Relaxed structures: TaMoS4

In TaMoS4, every S atom was replaced by O, Se or Te. Each began in the structure of TaMoS4, and the atoms and the lattice relaxed within its symmetry.

TaMoSe4 (P-6m2), held on the lattice of TaMoS4, relaxed in rev-vdW-DF2 (VASP):
{"group": "P-6m2", "cell": {"a": 3.246, "c": 12.248}, "sites": [["Mo", "1e", "2/3", "1/3", 0], ["Se", "2h", "1/3", "2/3", 0.1369], ["Se", "2i", "2/3", "1/3", 0.3583], ["Ta", "1d", "1/3", "2/3", 0.5]]}
